Hf3TaC4 (Pmmm)

The starting structure is that of HfC (Fm-3m), with 1/4 of the Hf replaced by Ta in one ordered arrangement.

Method
Structure relaxed by r2SCAN in our DFT code. Relaxed separately: PBEsol (our DFT code).

Computing times, on virtual CPUs of a shared AMD EPYC server
Method | k-points | One run
r2SCAN (our DFT code) | 12×8×6 | 93 s on 1 CPU
PBEsol (our DFT code) | 12×8×6 | 44 s on 1 CPU
r2SCAN-L (VASP) | 12×8×6 | not given
LAK (VASP) | 12×8×6 | not given
HSE06 (our DFT code) | 10×7×5 | 50 s on 6 CPUs
One run is the wall time to compute the 8-atom cell from scratch, at fixed geometry with those k-points, plus any analysis of its bands, orbitals and charges, which differs between methods.

The formation energy's elemental references include diamond-cubic C. The resistivity is only the part that phonons cause in a perfect, ordered crystal, by the Boltzmann equation with harmonic phonons and no thermal expansion. In tests, half of 74 compounds measured 1.1 to 2 times r2SCAN's value, or 1.2 to 2.1 times PBEsol's, in part from their defects. A quarter measured more, carbides often several times as much, and a few about a third less than was computed. Spin-orbit coupling is left out, and can matter with Hf or Ta: in tests with Ta, W, Re, Ir and Pt, leaving it out put the resistivity 4 to 36% low. The mean over directions is the inverse of the mean conductivity, and is near a polycrystal's value.

Structure
The crystal is orthorhombic (Pmmm). Its primitive cell in extended XYZ format, in Å:
8
Lattice="3.2451 0 0 0 4.5852 0 0 0 6.4981" pbc="T T T"
C 0 2.293 0
C 1.623 0 4.82
C 0 2.293 3.249
C 1.623 0 1.678
Hf 0 0 0
Hf 1.623 2.293 4.869
Hf 1.623 2.293 1.629
Ta 0 0 3.249

Properties
Formation energy (eV/atom): r2SCAN gives −1.072, PBEsol gives −0.954
Volume per atom (Å³): r2SCAN gives 12.09, PBEsol gives 11.85
Resistivity from phonons at 300 K (mean over directions), in μΩ cm: r2SCAN gives 15.3, PBEsol gives 13.9
Bulk modulus (GPa): PBEsol gives 273

It has no band gap in r2SCAN, and the states at the Fermi level are mainly Hf d, C p and Ta d. It has none in HSE06 either.

Experiment
A sample of this composition has been made, with a cell that fits Fm-3m (Deadmore, 1966).

Stability
At 0 K, r2SCAN finds no imaginary vibration in a supercell of 192 atoms.